Relaxed structures: Mn3Co4Pt

One point defect at a time was put into Mn3Co4Pt: Co vacancy (next to 4 Co and 8 Mn); Pt vacancy. The perfect cell has 32 atoms. Its lattice was held, and the atoms relaxed.

Mn3Co4Pt (P4mm), spin-polarized, relaxed in PBEsol (doubtful):
{"group": "P4mm", "cell": {"a": 3.53, "c": 7.072}, "sites": [["Co", "1a", 0, 0, 0.7531], ["Co", "1b", 0.5, 0.5, 0.2525], ["Co", "2c", 0, 0.5, 0.008], ["Mn", "1a", 0, 0, 0.2534], ["Mn", "2c", 0, 0.5, 0.488], ["Pt", "1b", 0.5, 0.5, 0.7489]]}

A neutral Co vacancy (next to 4 Co and 8 Mn) in Mn3Co4Pt (P4mm), 32-atom cell, spin-polarized, relaxed in PBEsol (doubtful):
{"group": "I4mm", "cell": {"a": 7.06, "c": 14.145}, "sites": [["Co", "2a", 0, 0, 0.1231], ["Co", "4b", 0, 0.5, 0.1241], ["Co", "8c", 0.2498, 0.2498, 0.3734], ["Co", "8d", 0, 0.2472, 0.7435], ["Co", "8d", 0, 0.2499, 0.2467], ["Mn", "8c", 0.25, 0.25, 0.6239], ["Mn", "8d", 0, 0.2487, 0.5082], ["Mn", "8d", 0, 0.2496, 0.0051], ["Pt", "2a", 0, 0, 0.3776], ["Pt", "2a", 0, 0, 0.8736], ["Pt", "4b", 0, 0.5, 0.3753]]}

A neutral Pt vacancy in Mn3Co4Pt (P4mm), 32-atom cell, spin-polarized, relaxed in PBEsol (doubtful):
{"group": "I4mm", "cell": {"a": 7.06, "c": 14.145}, "sites": [["Co", "2a", 0, 0, 0.1248], ["Co", "2a", 0, 0, 0.6215], ["Co", "4b", 0, 0.5, 0.1237], ["Co", "8c", 0.2405, 0.2405, 0.3734], ["Co", "8d", 0, 0.2419, 0.2502], ["Co", "8d", 0, 0.2493, 0.7458], ["Mn", "8c", 0.2491, 0.2491, 0.6236], ["Mn", "8d", 0, 0.2456, 0.5021], ["Mn", "8d", 0, 0.2496, 0.0062], ["Pt", "2a", 0, 0, 0.8754], ["Pt", "4b", 0, 0.5, 0.375]]}
